Trigonal CoPtNi3 from first principles

The starting structure is that of Ni (Fm-3m), with 1/5 of the Ni replaced by Pt and 1/5 of the Ni replaced by Co in one ordered arrangement.

Method
PBEsol: plane-wave DFT (our DFT code), gave the structure
HSE06: hybrid DFT (our DFT code), at the PBEsol geometry
PET-OMat-S: machine-learned potential, relaxed for itself

Computing times, on virtual CPUs of a shared AMD EPYC server
Method | k-points | One run
PBEsol (our DFT code) | 16×16×16 | 2.5 min on 2 CPUs
r2SCAN (VASP) | 16×16×16 | not given
MVS (VASP) | 16×16×16 | not given
HSE06 (our DFT code) | 15×15×15 | 2.3 min on 16 CPUs
HSEsol (our DFT code) | 15×15×15 | 2.3 min on 16 CPUs
PET-OMat-S | n/a | under 1 s on 1 CPU
PBEsol+DMFT (w2dynamics) | 16×16×16 | not given
One run is the wall time to compute the 5-atom cell from scratch, at fixed geometry with those k-points, plus any analysis of its bands, orbitals and charges, which differs between methods. DMFT's k-points and times are for primitive cells, which can have fewer atoms, and one run covers its bands and all the iterations of its loop.

HSE06 tends to make a metal's bands too wide and its moments too large, so a GGA is often nearer to measurement. The density of states is a broadened average over interpolated bands, and can be 20% or more from the value at the Fermi level itself. Bulk CoPtNi3 was computed with parallel spins. At its relaxed geometry under PBEsol, one antiparallel start ends within 15 meV per magnetic atom, so the true order is left open.

Structure
The crystal is trigonal (R3m). Its primitive cell in fractional coordinates:
a, b, c = 2.571, 2.571, 10.281 Å; α, β, γ = 97.18°, 90°, 120°
Co 0.3987 0.7974 0.196
Ni 0.0017 0.0035 0.0052
Ni 0.795 0.5899 0.3849
Ni 0.6046 0.2092 0.8138
Pt 0.2 0.4 0.6

Properties
Property | PBEsol | HSE06 | PET-OMat-S
Formation energy (eV/atom) | 0.047 | n/a | 0.029
Spin moment per atom (μB) | 0.80 | 0.95 | n/a
Volume per atom (Å³) | 11.64 | n/a | 12.05
Bulk modulus (GPa) | 238 | n/a | 210
Density of states at E_F (states/eV per atom) | 1.35 | 0.33 | n/a
Shear modulus (GPa) | 110 | n/a | 96

It has no band gap in PBEsol, and the states at the Fermi level are mainly Ni d. It has none in HSE06 or HSEsol either. The force field EAM disagrees on the shear modulus, giving 64 GPa. Dynamical mean-field theory (PBEsol+DMFT in w2dynamics; U = 7.3 eV and J = 0.88 eV on Co d; U = 8.5 eV and J = 0.93 eV on Ni d) describes the paramagnet at 600 K. Such results depend on U and J. The paramagnet is a metal whose quasiparticles are damped, so its mass enhancement is rough. It has a mass enhancement of 2.6 and unscreened d moments of up to 1.2 μB.

Stability
At 0 K, PBEsol finds no imaginary vibration at the zone centre. In PBEsol it is unstable against its elements.